Relaxed structures: Ti2AlC

The amount of Pt in Ti2AlC was varied, by putting it in place of one Ti atom in cells of 32 and 8 atoms. In each cell the atoms and the lattice relaxed.

Ti2AlC (P63/mmc), relaxed in rev-vdW-DF2 (CP2K):
{"group": "P6_3/mmc", "cell": {"a": 3.062, "c": 13.7}, "sites": [["Al", "2c", "1/3", "2/3", 0.25], ["C", "2a", 0, 0, 0], ["Ti", "4f", "1/3", "2/3", 0.5836]]}

Pt substituting for Ti in Ti2AlC (P63/mmc), 6.25% Pt, relaxed in r2SCAN (our DFT code):
{"group": "P3m1", "cell": {"a": 6.081, "c": 13.692}, "sites": [["Al", "1a", 0, 0, 0.2503], ["Al", "1c", "2/3", "1/3", 0.7507], ["Al", "3d", 0.0001, 0.5001, 0.25], ["Al", "3d", 0.1679, 0.3358, 0.7497], ["C", "1b", "1/3", "2/3", 0.4995], ["C", "1b", "1/3", "2/3", 0.9989], ["C", "3d", 0.3339, 0.1669, 0.9995], ["C", "3d", 0.3373, 0.1686, 0.5003], ["Pt", "1a", 0, 0, 0.602], ["Ti", "1a", 0, 0, 0.9167], ["Ti", "1c", "2/3", "1/3", 0.0828], ["Ti", "1c", "2/3", "1/3", 0.4141], ["Ti", "3d", 0.165, 0.33, 0.4159], ["Ti", "3d", 0.1669, 0.3339, 0.0829], ["Ti", "3d", 0.5003, 0.0006, 0.9139], ["Ti", "3d", 0.5005, 0.001, 0.5827]]}

Pt substituting for Ti in Ti2AlC (P63/mmc), 6.25% Pt, relaxed in PBEsol (our DFT code):
{"group": "P3m1", "cell": {"a": 6.047, "c": 13.604}, "sites": [["Al", "1a", 0, 0, 0.2503], ["Al", "1c", "2/3", "1/3", 0.7504], ["Al", "3d", 0.0001, 0.5001, 0.2501], ["Al", "3d", 0.1676, 0.3353, 0.7498], ["C", "1b", "1/3", "2/3", 0.4993], ["C", "1b", "1/3", "2/3", 0.9986], ["C", "3d", 0.334, 0.167, 0.9994], ["C", "3d", 0.337, 0.1685, 0.5005], ["Pt", "1a", 0, 0, 0.5992], ["Ti", "1a", 0, 0, 0.9168], ["Ti", "1c", "2/3", "1/3", 0.0827], ["Ti", "1c", "2/3", "1/3", 0.4151], ["Ti", "3d", 0.0001, 0.5, 0.5833], ["Ti", "3d", 0.1654, 0.3308, 0.4161], ["Ti", "3d", 0.167, 0.334, 0.0827], ["Ti", "3d", 0.5004, 0.0009, 0.914]]}

Pt substituting for Ti in Ti2AlC (P63/mmc), 6.25% Pt, relaxed in r2SCAN+SOC (our DFT code):
{"group": "P3m1", "cell": {"a": 6.081, "c": 13.689}, "sites": [["Al", "1a", 0, 0, 0.2503], ["Al", "1c", "2/3", "1/3", 0.7506], ["Al", "3d", 0.0001, 0.5, 0.25], ["Al", "3d", 0.1678, 0.3355, 0.7496], ["C", "1b", "1/3", "2/3", 0.4995], ["C", "1b", "1/3", "2/3", 0.9989], ["C", "3d", 0.3339, 0.1669, 0.9995], ["C", "3d", 0.3371, 0.1686, 0.5004], ["Pt", "1a", 0, 0, 0.6012], ["Ti", "1a", 0, 0, 0.9167], ["Ti", "1c", "2/3", "1/3", 0.0828], ["Ti", "1c", "2/3", "1/3", 0.4143], ["Ti", "3d", 0.165, 0.3301, 0.4159], ["Ti", "3d", 0.1669, 0.3339, 0.0829], ["Ti", "3d", 0.5003, 0.0006, 0.9139], ["Ti", "3d", 0.5004, 0.0008, 0.5829]]}

Pt substituting for Ti in Ti2AlC (P63/mmc), 6.25% Pt, relaxed in HSEsol (our DFT code):
{"group": "P3m1", "cell": {"a": 6.02, "c": 13.56}, "sites": [["Al", "1a", 0, 0, 0.2505], ["Al", "1c", "2/3", "1/3", 0.7504], ["Al", "3d", 0.1685, 0.3371, 0.7498], ["Al", "3d", 0.5002, 0.0004, 0.2501], ["C", "1b", "1/3", "2/3", 0.4992], ["C", "1b", "1/3", "2/3", 0.9988], ["C", "3d", 0.3339, 0.1669, 0.9995], ["C", "3d", 0.3366, 0.1683, 0.5007], ["Pt", "1a", 0, 0, 0.6007], ["Ti", "1a", 0, 0, 0.9169], ["Ti", "1c", "2/3", "1/3", 0.0823], ["Ti", "1c", "2/3", "1/3", 0.415], ["Ti", "3d", 0.165, 0.33, 0.4163], ["Ti", "3d", 0.1669, 0.3337, 0.0824], ["Ti", "3d", 0.5002, 0.0005, 0.5825], ["Ti", "3d", 0.5003, 0.0006, 0.9141]]}

Pt substituting for Ti in Ti2AlC (P63/mmc), 6.25% Pt, relaxed in HSE06 (our DFT code):
{"group": "P3m1", "cell": {"a": 6.059, "c": 13.64}, "sites": [["Al", "1a", 0, 0, 0.2505], ["Al", "1c", "2/3", "1/3", 0.7504], ["Al", "3d", 0.1687, 0.3373, 0.7498], ["Al", "3d", 0.5002, 0.0003, 0.2501], ["C", "1b", "1/3", "2/3", 0.4992], ["C", "1b", "1/3", "2/3", 0.9989], ["C", "3d", 0.3338, 0.1669, 0.9995], ["C", "3d", 0.3368, 0.1684, 0.5006], ["Pt", "1a", 0, 0, 0.6015], ["Ti", "1a", 0, 0, 0.9169], ["Ti", "1c", "2/3", "1/3", 0.0823], ["Ti", "1c", "2/3", "1/3", 0.4147], ["Ti", "3d", 0.1648, 0.3297, 0.4164], ["Ti", "3d", 0.1669, 0.3337, 0.0824], ["Ti", "3d", 0.5003, 0.0006, 0.9142], ["Ti", "3d", 0.5005, 0.001, 0.5822]]}

Pt substituting for Ti in Ti2AlC (P63/mmc), 25% Pt, relaxed in r2SCAN (our DFT code):
8
Lattice="3.108 0 0 -1.554 2.6916 0 0 0 13.2321" pbc="T T T"
Ti 1.554 0.897 1.088
Al 0 1.794 3.349
Ti 1.554 0.897 5.626
C 0 0 6.596
Pt 0 1.794 7.866
Al 1.554 0.897 9.786
Ti 0 1.794 12.047
C 0 0 13.186

Pt substituting for Ti in Ti2AlC (P63/mmc), 25% Pt, relaxed in PBEsol (our DFT code):
8
Lattice="3.0931 0 0 -1.5466 2.6787 0 0 0 13.135" pbc="T T T"
Ti 1.547 0.893 1.08
Al 0 1.786 3.327
Ti 1.547 0.893 5.575
C 0 0 6.562
Pt 0 1.786 7.778
Al 1.547 0.893 9.727
Ti 0 1.786 11.966
C 0 0 13.094

Pt substituting for Ti in Ti2AlC (P63/mmc), 25% Pt, relaxed in r2SCAN+SOC (our DFT code):
8
Lattice="3.1066 0 0 -1.5533 2.6904 0 0 0 13.2362" pbc="T T T"
Ti 1.553 0.897 1.088
Al 0 1.794 3.35
Ti 1.553 0.897 5.626
C 0 0 6.601
Pt 0 1.794 7.867
Al 1.553 0.897 9.791
Ti 0 1.794 12.05
C 0 0 13.19

Pt substituting for Ti in Ti2AlC (P63/mmc), 25% Pt, relaxed in HSEsol (our DFT code):
8
Lattice="3.0752 0 0 -1.5376 2.6632 0 0 0 13.1306" pbc="T T T"
Ti 1.538 0.888 1.076
Al 0 1.775 3.323
Ti 1.538 0.888 5.585
C 0 0 6.538
Pt 0 1.775 7.796
Al 1.538 0.888 9.718
Ti 0 1.775 11.964
C 0 0 13.087

Pt substituting for Ti in Ti2AlC (P63/mmc), 25% Pt, relaxed in HSE06 (our DFT code):
8
Lattice="3.0947 0 0 -1.5473 2.6801 0 0 0 13.2123" pbc="T T T"
Ti 1.547 0.893 1.08
Al 0 1.787 3.341
Ti 1.547 0.893 5.626
C 0 0 6.574
Pt 0 1.787 7.855
Al 1.547 0.893 9.775
Ti 0 1.787 12.038
C 0 0 13.167

Pt substituting for Ti in Ti2AlC (P63/mmc), 25% Pt, relaxed in rev-vdW-DF2 (CP2K):
8
Lattice="3.1221 0 0 -1.5611 2.7038 0 0 0 13.1953" pbc="T T T"
Ti 1.561 0.901 1.089
Al 0 1.803 3.34
Ti 1.561 0.901 5.598
C 0 0 6.57
Pt 0 1.803 7.839
Al 1.561 0.901 9.772
Ti 0 1.803 12.017
C 0 0 13.154
